Crystal record: Pd3Li3Sn2 (Pm)

Pd3Li3Sn2 was built from Pt3Cd3Sn2 (Pm; itself made from Ag3Sn by substitution) by replacing Pt by Pd, then replacing Cd by Li.

How was it computed?
PBE: plane-wave DFT (VASP), gave the structure

Computing times, on virtual CPUs of a shared server
Method | k-points | One run
PBE (VASP) | 6×11×6 | 3.3 min on 2 CPUs
One run is the wall time to compute the 8-atom cell from scratch, at fixed geometry with those k-points, plus any analysis of its bands, orbitals and charges, which differs between methods.

An atom moved by 1.0 Å as the cell relaxed, so its bonds may not be those that it was built with. The cell's proportions changed by 25% as it relaxed. A machine-learned potential finds that this structure, once disturbed, distorts and gains at least 47 meV per atom. The density of states is a broadened average over interpolated bands, and can be 20% or more from the value at the Fermi level itself.

Where are the atoms?
{"space_group": "Pm (No. 6)", "abc_angstrom": [6.616, 3.089, 6.952], "angles": [90, 101.31, 90], "sites": [["Li", "1a", 0.7915, 0, 0.4358], ["Li", "1a", 0.9787, 0, 0.8144], ["Li", "1b", 0.0372, 0.5, 0.1751], ["Sn", "1a", 0.652, 0, 0.0249], ["Sn", "1b", 0.2125, 0.5, 0.5735], ["Pd", "1b", 0.3069, 0.5, 0.9667], ["Pd", "1b", 0.6276, 0.5, 0.6842], ["Pd", "1a", 0.3936, 0, 0.3253]]}

What does the calculation predict?
Formation energy (eV/atom): PBE gives −0.386
Volume per atom (Å³): PBE gives 17.42
Density of states at E_F (states/eV per atom): PBE gives 0.42

It has no band gap in PBE. The machine-learned potential SevenNet-l3i5 has no result, as it relaxes the parent to another structure.